Crystal record: Mn2Fe4CdGe (R-3m)

The starting structure is that of MnFe2Al (Fm-3m), with Al replaced by equal parts of Cd and Ge in one ordered arrangement.

Method
The geometry is from PBE (VASP, 500 eV cutoff) under symmetry constraints. Single-point runs followed with TPSS (VASP). Values from the machine-learned potential MACE-MPA-0 follow a separate relaxation.

Computing times, on virtual CPUs of a shared server
Method | k-points | One run
PBE (VASP) | 10×10×10 | 3 min on 12 CPUs
TPSS (VASP) | 10×10×10 | 22 min on 12 CPUs
MACE-MPA-0 | n/a | under 1 s on 1 CPU
One run is the wall time to compute the 8-atom cell from scratch, at fixed geometry with those k-points, plus any analysis of its bands, orbitals and charges, which differs between methods.

The density of states is a broadened average over interpolated bands, and can be 20% or more from the value at the Fermi level itself. The formation energy's elemental references include antiferromagnetic fcc Mn. The spins were started parallel, and another order may lie lower.

Structure
The crystal is trigonal (R-3m). Its primitive cell in extended XYZ format, in Å:
8
Lattice="-2.0691 3.5839 0 2.0691 3.5839 0 -2.0691 -1.1946 -6.8453" pbc="T T T"
Mn -2.069 3.584 -5.148
Mn 0 2.389 -1.697
Fe -2.069 1.195 -6.04
Fe 0 2.389 -4.477
Fe -2.069 3.584 -2.368
Fe 0 4.778 -0.805
Ge 0 0 0
Cd -2.069 1.195 -3.423

Properties
Formation energy (eV/atom): PBE gives 0.221, MACE-MPA-0 gives 0.170
Spin moment per atom (μB): PBE gives 1.38, TPSS gives 1.44
Volume per atom (Å³): PBE gives 12.69, MACE-MPA-0 gives 12.84
Bulk modulus (GPa): MACE-MPA-0 gives 136
Density of states at E_F (states/eV per atom): PBE gives 1.41, TPSS gives 1.25

It has no band gap in PBE, and the states at the Fermi level are mainly Fe d and Mn d.

Stability
At 0 K, MACE-MPA-0 finds it unstable, with imaginary vibration in a supercell of 32 atoms (down to 51i cm⁻¹). In PBE it is unstable against its elements.